Relaxed structures: IrAl

One point defect at a time was put into IrAl: Al vacancy; H interstitial. The perfect cell has 32 atoms. Its lattice was held, and the atoms relaxed.

A neutral H interstitial in IrAl (Pm-3m), 32-atom cell, relaxed in PBEsol (VASP):
{"group": "Fmm2", "cell": {"a": 11.962, "b": 11.962, "c": 11.962}, "sites": [["Al", "8d", 0.1248, 0, 0.8733], ["Al", "8d", 0.1248, 0, 0.1229], ["Al", "8d", 0.1254, 0, 0.6235], ["Al", "8d", 0.1254, 0, 0.3727], ["Al", "16e", 0.126, 0.2472, 0.8721], ["Al", "16e", 0.126, 0.2472, 0.1241], ["H", "4a", 0, 0, 0.498], ["Ir", "8c", 0, 0.1212, 0.9981], ["Ir", "8c", 0, 0.1248, 0.2498], ["Ir", "8c", 0, 0.1248, 0.7464], ["Ir", "8c", 0, 0.1405, 0.4981], ["Ir", "16e", 0.2483, 0.1248, 0.4981], ["Ir", "16e", 0.25, 0.1247, 0.7481]]}
